Relaxed structures: Mn2As

In Mn2As, one As atom in 8 was replaced by Si, Ge or Bi. All runs used one cell of 24 atoms, in which the atoms and the lattice relaxed.

Mn2As (P4/nmm), spin-polarized, relaxed in PBE (VASP):
{"group": "P4/nmm", "origin": 2, "cell": {"a": 3.609, "c": 6.32}, "sites": [["As", "2c", 0.25, 0.25, 0.7384], ["Mn", "2a", 0.25, 0.75, 0], ["Mn", "2c", 0.25, 0.25, 0.3526]]}

Si substituting for As in Mn2As (P4/nmm), 1 in 8, spin-polarized, relaxed in PBE (VASP):
{"group": "I4mm", "cell": {"a": 7.194, "c": 12.656}, "sites": [["As", "2a", 0, 0, 0.8661], ["As", "4b", 0, 0.5, 0.369], ["As", "8c", 0.2487, 0.2487, 0.1308], ["Mn", "2a", 0, 0, 0.1839], ["Mn", "2a", 0, 0, 0.6739], ["Mn", "4b", 0, 0.5, 0.1766], ["Mn", "8c", 0.2359, 0.2359, 0.3237], ["Mn", "8d", 0, 0.2488, 0.9985], ["Mn", "8d", 0, 0.2495, 0.4998], ["Si", "2a", 0, 0, 0.374]]}

Si substituting for As in Mn2As (P4/nmm), 1 in 8, spin-polarized, relaxed in r2SCAN (VASP) (doubtful):
{"group": "I4mm", "cell": {"a": 7.519, "c": 12.932}, "sites": [["As", "2a", 0, 0, 0.862], ["As", "4b", 0, 0.5, 0.3628], ["As", "8c", 0.249, 0.249, 0.1364], ["Mn", "2a", 0, 0, 0.1752], ["Mn", "2a", 0, 0, 0.6661], ["Mn", "4b", 0, 0.5, 0.1658], ["Mn", "8c", 0.2409, 0.2409, 0.3335], ["Mn", "8d", 0, 0.2492, 0.9984], ["Mn", "8d", 0, 0.2495, 0.4988], ["Si", "2a", 0, 0, 0.3707]]}

Ge substituting for As in Mn2As (P4/nmm), 1 in 8, spin-polarized, relaxed in PBE (VASP):
{"group": "I4mm", "cell": {"a": 7.205, "c": 12.718}, "sites": [["As", "2a", 0, 0, 0.8689], ["As", "4b", 0, 0.5, 0.37], ["As", "8c", 0.2497, 0.2497, 0.1307], ["Ge", "2a", 0, 0, 0.3677], ["Mn", "2a", 0, 0, 0.1753], ["Mn", "2a", 0, 0, 0.6771], ["Mn", "4b", 0, 0.5, 0.1779], ["Mn", "8c", 0.2489, 0.2489, 0.3228], ["Mn", "8d", 0, 0.2495, 0.9998], ["Mn", "8d", 0, 0.2503, 0.5006]]}

Ge substituting for As in Mn2As (P4/nmm), 1 in 8, spin-polarized, relaxed in r2SCAN (VASP) (doubtful):
{"group": "I4mm", "cell": {"a": 7.561, "c": 13.0}, "sites": [["As", "2a", 0, 0, 0.8627], ["As", "4b", 0, 0.5, 0.3628], ["As", "8c", 0.2494, 0.2494, 0.137], ["Ge", "2a", 0, 0, 0.3648], ["Mn", "2a", 0, 0, 0.168], ["Mn", "2a", 0, 0, 0.6662], ["Mn", "4b", 0, 0.5, 0.1656], ["Mn", "8c", 0.2469, 0.2469, 0.3339], ["Mn", "8d", 0, 0.2498, 0.9996], ["Mn", "8d", 0, 0.2506, 0.5]]}

Bi substituting for As in Mn2As (P4/nmm), 1 in 8, spin-polarized, relaxed in PBE (VASP):
{"group": "I4mm", "cell": {"a": 7.324, "c": 12.725}, "sites": [["As", "2a", 0, 0, 0.8798], ["As", "4b", 0, 0.5, 0.3703], ["As", "8c", 0.249, 0.249, 0.6321], ["Bi", "2a", 0, 0, 0.3506], ["Mn", "2a", 0, 0, 0.1454], ["Mn", "2a", 0, 0, 0.6825], ["Mn", "4b", 0, 0.5, 0.1767], ["Mn", "8c", 0.2277, 0.2277, 0.8248], ["Mn", "8d", 0, 0.2521, 0.5031], ["Mn", "8d", 0, 0.2557, 0.0019]]}

Bi substituting for As in Mn2As (P4/nmm), 1 in 8, spin-polarized, relaxed in r2SCAN (VASP) (doubtful):
{"group": "I4mm", "cell": {"a": 7.684, "c": 13.215}, "sites": [["As", "2a", 0, 0, 0.8636], ["As", "4b", 0, 0.5, 0.3642], ["As", "8c", 0.249, 0.249, 0.1383], ["Bi", "2a", 0, 0, 0.3517], ["Mn", "2a", 0, 0, 0.1482], ["Mn", "2a", 0, 0, 0.6651], ["Mn", "4b", 0, 0.5, 0.1665], ["Mn", "8c", 0.2371, 0.2371, 0.8334], ["Mn", "8d", 0, 0.2499, 0.001], ["Mn", "8d", 0, 0.2549, 0.5048]]}
